Trigonal PtCrSTe from first principles

PtCrSTe was derived from PtNiSTe (R3m; itself made from NiTe by substitution) by replacing Ni by Cr.

We optimised the atoms and lattice with plane-wave rev-vdW-DF2 in VASP, keeping the symmetry.

Computing times, on virtual CPUs of a shared server
Method | k-points | One run
rev-vdW-DF2 (VASP) | 12×12×12 | 4.5 min on 2 CPUs
One run is the wall time to compute the 4-atom cell from scratch, at fixed geometry with those k-points, plus any analysis of its bands, orbitals and charges, which differs between methods.

The density of states is a broadened average over interpolated bands, and can be 20% or more from the value at the Fermi level itself. The formation energy's elemental references include the S8 molecule. The Fermi velocity is from interpolated bands, which at times puts it 10 to 20% too low. Bulk PtCrSTe was computed with parallel spins. At its relaxed geometry under rev-vdW-DF2, the lower of two antiparallel starts ends within 15 meV per magnetic atom, so the true order is left open.

Property | rev-vdW-DF2
Formation energy (eV/atom) | −0.126
Spin moment per atom (μB) | 0.59
Volume per atom (Å³) | 22.02
Density of states at E_F (states/eV per atom) | 0.50
Mean Fermi velocity (10⁵ m/s) | 3.7

It has no band gap in rev-vdW-DF2, and the states at the Fermi level are mainly Cr d and Pt d.

data_PtCrSTe
_symmetry_space_group_name_H-M 'R3m'
_symmetry_Int_Tables_number 160
_cell_length_a 3.98
_cell_length_b 3.98
_cell_length_c 19.267
_cell_angle_alpha 90
_cell_angle_beta 90
_cell_angle_gamma 120
loop_
_atom_site_label
_atom_site_fract_x
_atom_site_fract_y
_atom_site_fract_z
S1 0 0 0.7514
Cr1 0 0 0.8656
Te1 0 0 0.2643
Pt1 0 0 0.1187